Magnetic moments of Pr3MnZn10 (Pmmm)

The starting structure is that of Ce3NiGa10 (Pmmm), with Ce replaced by Pr, Ni replaced by Mn, and Ga replaced by Zn.

Method
VASP relaxed the atoms and the lattice in PBE, with PBE PAW potentials (Mn_pv, Zn, Pr_3), a 520 eV cutoff, Gaussian smearing of 0.1 eV and 6×6×2 k-points along the computed cell's own vectors. The spins are collinear and spin–orbit coupling is left out, so no moment has an orbital part. An atom's moment is the part within a sphere round it, so the atoms' moments needn't add up to the cell's. In a test, such moments on V to Ni lay typically 0.2 to 0.4 μB from measured ordered moments. In a test, a search of spin orders like the one below ended with antiparallel spins for three in four known antiferromagnets, and with parallel ones for seven in eight ferromagnets.

Computing times, on virtual CPUs of a shared Intel Xeon server
Method | k-points | Work | Runs | Total CPU time
PBE (VASP) | 6×6×2 | 1 cell of 14 atoms, relaxed | 8 | 17 h
A total includes any relaxation, mostly from another method's geometry, and further runs for band edges, spin states, other properties or references, whose cells and meshes can differ.

The 4f electrons of Pr are frozen in the core, as in Pr³⁺, so no computed moment includes theirs. By Hund's rules the free ion has 3.2 μB, from spin and orbit together, and a crystal's field can lower that. The PBE formation energy is against the pure elements, each relaxed by the same method, and has no fitted corrections. In a test on known compounds, such values lay typically 0.05 eV per atom from measured enthalpies, and over 0.18 in one case of ten. It doesn't show whether the crystal is stable against other compounds.

Structure
The crystal is orthorhombic (Pmmm). Its 14-atom cell in JSON:
{"lattice_angstrom": [[4.1442, 0.0, 0.0], [0.0, 4.4023, 0.0], [0.0, 0.0, 15.756]], "species": ["Mn", "Zn", "Zn", "Zn", "Zn", "Zn", "Zn", "Zn", "Zn", "Zn", "Zn", "Pr", "Pr", "Pr"], "fractional": [[0.0, 0.0, 0.0], [0.5, 0.5, 0.1807], [0.5, 0.5, 0.8193], [0.5, 0.5, 0.3396], [0.5, 0.5, 0.6604], [0.5, 0.0, 0.4185], [0.5, 0.0, 0.5815], [0.5, 0.0, 0.0905], [0.5, 0.0, 0.9095], [0.0, 0.5, 0.0847], [0.0, 0.5, 0.9153], [0.0, 0.5, 0.5], [0.0, 0.0, 0.2502], [0.0, 0.0, 0.7498]]}

Spin moments in μB, without the 4f electrons of Pr, in the same order of atoms:
PBE: 3.25 0.00 0.00 −0.01 −0.01 −0.02 −0.02 −0.03 −0.03 −0.03 −0.03 −0.06 −0.03 −0.03

Results
Net spin moment of the 14-atom cell, without the 4f electrons of Pr: PBE gives 2.64 μB
Formation energy: PBE gives −0.185 eV/atom
Volume: PBE gives 20.53 Å³ per atom

In PBE the state given has parallel spins, and no gap or one of under 0.1 eV. Its spins started with sizes of 4 μB on Mn. The crystal was first relaxed from a start with parallel spins, and two other patterns of signs were then tried at that geometry. The first state is the one given. The nearest other had antiparallel spins that cancel, and lay 4 meV per atom of Mn above it. So small a difference leaves the true order open. The relaxation kept the symmetry of the atoms and their starting spins. Any distortions of under 0.02 Å were then averaged out.